Relaxed structures: HgMg3SeTe3

In HgMg3SeTe3, every Hg atom was replaced by Be, Cd or Pb. Each began in the structure of HgMg3SeTe3, and the atoms and the lattice relaxed within its symmetry.

HgMg3SeTe3 (P3m1), relaxed in HSE06 (our DFT code):
{"group": "P3m1", "cell": {"a": 4.515, "c": 14.611}, "sites": [["Hg", "1c", "2/3", "1/3", 0.5057], ["Mg", "1a", 0, 0, 0.2417], ["Mg", "1a", 0, 0, 0.7649], ["Mg", "1c", "2/3", "1/3", 0.9848], ["Se", "1a", 0, 0, 0.9412], ["Te", "1a", 0, 0, 0.4346], ["Te", "1c", "2/3", "1/3", 0.1771], ["Te", "1c", "2/3", "1/3", 0.6999]]}

HgMg3SeTe3 (P3m1), relaxed in LDA (SIESTA):
{"group": "P3m1", "cell": {"a": 4.49, "c": 14.456}, "sites": [["Hg", "1c", "2/3", "1/3", 0.5057], ["Mg", "1a", 0, 0, 0.2413], ["Mg", "1a", 0, 0, 0.7646], ["Mg", "1c", "2/3", "1/3", 0.9843], ["Se", "1a", 0, 0, 0.9421], ["Te", "1a", 0, 0, 0.4349], ["Te", "1c", "2/3", "1/3", 0.1771], ["Te", "1c", "2/3", "1/3", 0.7]]}

BeMg3SeTe3 (P3m1), relaxed in PBEsol (our DFT code):
{"group": "P3m1", "cell": {"a": 4.286, "c": 14.338}, "sites": [["Be", "1c", "2/3", "1/3", 0.505], ["Mg", "1a", 0, 0, 0.2602], ["Mg", "1a", 0, 0, 0.7538], ["Mg", "1c", "2/3", "1/3", 0.9876], ["Se", "1a", 0, 0, 0.9323], ["Te", "1a", 0, 0, 0.4553], ["Te", "1c", "2/3", "1/3", 0.181], ["Te", "1c", "2/3", "1/3", 0.6747]]}

BeMg3SeTe3 (P3m1), relaxed in r2SCAN (our DFT code):
{"group": "P3m1", "cell": {"a": 4.317, "c": 14.375}, "sites": [["Be", "1c", "2/3", "1/3", 0.5059], ["Mg", "1a", 0, 0, 0.2588], ["Mg", "1a", 0, 0, 0.754], ["Mg", "1c", "2/3", "1/3", 0.9873], ["Se", "1a", 0, 0, 0.9324], ["Te", "1a", 0, 0, 0.4541], ["Te", "1c", "2/3", "1/3", 0.181], ["Te", "1c", "2/3", "1/3", 0.6765]]}

CdMg3SeTe3 (P3m1), relaxed in PBEsol (our DFT code):
{"group": "P3m1", "cell": {"a": 4.489, "c": 14.525}, "sites": [["Cd", "1c", "2/3", "1/3", 0.5055], ["Mg", "1a", 0, 0, 0.2426], ["Mg", "1a", 0, 0, 0.765], ["Mg", "1c", "2/3", "1/3", 0.9843], ["Se", "1a", 0, 0, 0.9417], ["Te", "1a", 0, 0, 0.4353], ["Te", "1c", "2/3", "1/3", 0.1768], ["Te", "1c", "2/3", "1/3", 0.6988]]}

CdMg3SeTe3 (P3m1), relaxed in r2SCAN (our DFT code):
{"group": "P3m1", "cell": {"a": 4.507, "c": 14.648}, "sites": [["Cd", "1c", "2/3", "1/3", 0.5059], ["Mg", "1a", 0, 0, 0.2423], ["Mg", "1a", 0, 0, 0.7653], ["Mg", "1c", "2/3", "1/3", 0.9853], ["Se", "1a", 0, 0, 0.941], ["Te", "1a", 0, 0, 0.434], ["Te", "1c", "2/3", "1/3", 0.1769], ["Te", "1c", "2/3", "1/3", 0.6995]]}

PbMg3SeTe3 (P3m1), unstable to distortion according to a learned potential, relaxed in PBEsol (our DFT code):
{"group": "P3m1", "cell": {"a": 4.503, "c": 15.473}, "sites": [["Mg", "1a", 0, 0, 0.2234], ["Mg", "1a", 0, 0, 0.7852], ["Mg", "1c", "2/3", "1/3", 0.9825], ["Pb", "1c", "2/3", "1/3", 0.5094], ["Se", "1a", 0, 0, 0.9518], ["Te", "1a", 0, 0, 0.4072], ["Te", "1c", "2/3", "1/3", 0.1666], ["Te", "1c", "2/3", "1/3", 0.7239]]}

PbMg3SeTe3 (P3m1), unstable to distortion according to a learned potential, relaxed in r2SCAN (our DFT code):
{"group": "P3m1", "cell": {"a": 4.513, "c": 15.669}, "sites": [["Mg", "1a", 0, 0, 0.2236], ["Mg", "1a", 0, 0, 0.7852], ["Mg", "1c", "2/3", "1/3", 0.9844], ["Pb", "1c", "2/3", "1/3", 0.5088], ["Se", "1a", 0, 0, 0.9506], ["Te", "1a", 0, 0, 0.406], ["Te", "1c", "2/3", "1/3", 0.167], ["Te", "1c", "2/3", "1/3", 0.7244]]}

PbMg3SeTe3 (P3m1), unstable to distortion according to a learned potential, relaxed in LDA (SIESTA):
{"group": "P3m1", "cell": {"a": 4.485, "c": 15.445}, "sites": [["Mg", "1a", 0, 0, 0.2238], ["Mg", "1a", 0, 0, 0.7844], ["Mg", "1c", "2/3", "1/3", 0.9834], ["Pb", "1c", "2/3", "1/3", 0.5104], ["Se", "1a", 0, 0, 0.9513], ["Te", "1a", 0, 0, 0.4076], ["Te", "1c", "2/3", "1/3", 0.1666], ["Te", "1c", "2/3", "1/3", 0.7226]]}

PbMg3SeTe3 (P3m1), held on the lattice of HgMg3SeTe3, relaxed in HSE06 (our DFT code):
{"group": "P3m1", "cell": {"a": 4.515, "c": 14.61}, "sites": [["Mg", "1a", 0, 0, 0.2142], ["Mg", "1a", 0, 0, 0.7876], ["Mg", "1c", "2/3", "1/3", 0.9749], ["Pb", "1c", "2/3", "1/3", 0.5088], ["Se", "1a", 0, 0, 0.9594], ["Te", "1a", 0, 0, 0.4054], ["Te", "1c", "2/3", "1/3", 0.1673], ["Te", "1c", "2/3", "1/3", 0.7324]]}

PbMg3SeTe3 (P3m1), held on the lattice of HgMg3SeTe3, relaxed in PBEsol (our DFT code):
{"group": "P3m1", "cell": {"a": 4.499, "c": 14.501}, "sites": [["Mg", "1a", 0, 0, 0.2134], ["Mg", "1a", 0, 0, 0.7889], ["Mg", "1c", "2/3", "1/3", 0.9715], ["Pb", "1c", "2/3", "1/3", 0.5097], ["Se", "1a", 0, 0, 0.9621], ["Te", "1a", 0, 0, 0.4058], ["Te", "1c", "2/3", "1/3", 0.1659], ["Te", "1c", "2/3", "1/3", 0.7326]]}

PbMg3SeTe3 (P3m1), held on the lattice of HgMg3SeTe3, relaxed in r2SCAN (our DFT code):
{"group": "P3m1", "cell": {"a": 4.514, "c": 14.631}, "sites": [["Mg", "1a", 0, 0, 0.2151], ["Mg", "1a", 0, 0, 0.7868], ["Mg", "1c", "2/3", "1/3", 0.9755], ["Pb", "1c", "2/3", "1/3", 0.5094], ["Se", "1a", 0, 0, 0.9584], ["Te", "1a", 0, 0, 0.4056], ["Te", "1c", "2/3", "1/3", 0.1674], ["Te", "1c", "2/3", "1/3", 0.7318]]}
